Relaxed structures: Co10CuPd

In Co10CuPd, every Co atom was replaced by Ni, Ru or Ir. Each began in the structure of Co10CuPd, and the atoms and the lattice relaxed within its symmetry.

Co10CuPd (P-6m2), spin-polarized, relaxed in PBEsol (Quantum ESPRESSO):
{"group": "P-6m2", "cell": {"a": 2.5, "c": 24.151}, "sites": [["Co", "2g", 0, 0, 0.1714], ["Co", "2g", 0, 0, 0.3346], ["Co", "2h", "1/3", "2/3", 0.0914], ["Co", "2h", "1/3", "2/3", 0.2529], ["Co", "2h", "1/3", "2/3", 0.4143], ["Cu", "1b", 0, 0, 0.5], ["Pd", "1a", 0, 0, 0]]}

Ir10CuPd (P-6m2), held on the lattice of Co10CuPd, relaxed in PBEsol (Quantum ESPRESSO):
{"group": "P-6m2", "cell": {"a": 2.5, "c": 24.152}, "sites": [["Cu", "1b", 0, 0, 0.5], ["Ir", "2g", 0, 0, 0.1687], ["Ir", "2g", 0, 0, 0.3386], ["Ir", "2h", "1/3", "2/3", 0.0846], ["Ir", "2h", "1/3", "2/3", 0.2537], ["Ir", "2h", "1/3", "2/3", 0.4231], ["Pd", "1a", 0, 0, 0]]}
